Relaxed structures: WMo3S8

One point defect at a time was put into WMo3S8: W-on-Mo antisite (site 1 of 2); W interstitial. The perfect cell has 48 atoms. Its lattice was held, and the atoms relaxed.

A neutral W-on-Mo antisite (site 1 of 2) in WMo3S8 (P-6m2), 48-atom cell, relaxed in rVV10:
{"group": "P3m1", "cell": {"a": 6.429, "c": 24.878}, "sites": [["Mo", "1a", 0, 0, 0.2503], ["Mo", "1b", "1/3", "2/3", 0.4999], ["Mo", "3d", 0, 0.5, 0.2503], ["Mo", "3d", 0.0011, 0.5006, 0.7497], ["Mo", "3d", 0.3333, 0.1667, 0.4999], ["S", "1a", 0, 0, 0.0638], ["S", "1a", 0, 0, 0.4366], ["S", "1a", 0, 0, 0.5633], ["S", "1a", 0, 0, 0.9364], ["S", "1b", "1/3", "2/3", 0.1869], ["S", "1b", "1/3", "2/3", 0.3137], ["S", "1b", "1/3", "2/3", 0.6862], ["S", "1b", "1/3", "2/3", 0.8132], ["S", "3d", 0, 0.5, 0.9364], ["S", "3d", 0, 0.5, 0.5633], ["S", "3d", 0.3329, 0.1664, 0.6863], ["S", "3d", 0.3329, 0.1664, 0.8131], ["S", "3d", "1/3", "1/6", 0.1869], ["S", "3d", "1/3", "1/6", 0.3137], ["S", "3d", 0.5, 0, 0.0638], ["S", "3d", 0.5, 0, 0.4366], ["W", "1a", 0, 0, 0.7497], ["W", "1b", "1/3", "2/3", 0.0001], ["W", "3d", 0.3333, 0.1667, 0.0001]]}

A neutral W interstitial in WMo3S8 (P-6m2), 48-atom cell, spin-polarized, relaxed in rVV10:
{"group": "P3m1", "cell": {"a": 6.429, "c": 24.878}, "sites": [["Mo", "1b", "1/3", "2/3", 0.2571], ["Mo", "1b", "1/3", "2/3", 0.747], ["Mo", "1c", "2/3", "1/3", 0.5028], ["Mo", "3d", 0.1667, 0.3334, 0.5028], ["Mo", "3d", 0.3333, 0.1667, 0.7469], ["Mo", "3d", 0.3402, 0.1701, 0.2594], ["S", "1b", "1/3", "2/3", 0.0563], ["S", "1b", "1/3", "2/3", 0.4396], ["S", "1b", "1/3", "2/3", 0.566], ["S", "1b", "1/3", "2/3", 0.9266], ["S", "1c", "2/3", "1/3", 0.1938], ["S", "1c", "2/3", "1/3", 0.3235], ["S", "1c", "2/3", "1/3", 0.6837], ["S", "1c", "2/3", "1/3", 0.8101], ["S", "3d", 0.1607, 0.3215, 0.1938], ["S", "3d", 0.1666, 0.3331, 0.8101], ["S", "3d", 0.1667, 0.3334, 0.6837], ["S", "3d", 0.1685, 0.337, 0.3214], ["S", "3d", 0.3215, 0.1607, 0.0565], ["S", "3d", 0.3331, 0.1665, 0.4396], ["S", "3d", 0.3334, 0.1667, 0.566], ["S", "3d", 0.3369, 0.1685, 0.9285], ["W", "1a", 0, 0, 0.1268], ["W", "1c", "2/3", "1/3", 0.9931], ["W", "3d", 0.1692, 0.3385, 0.9909]]}
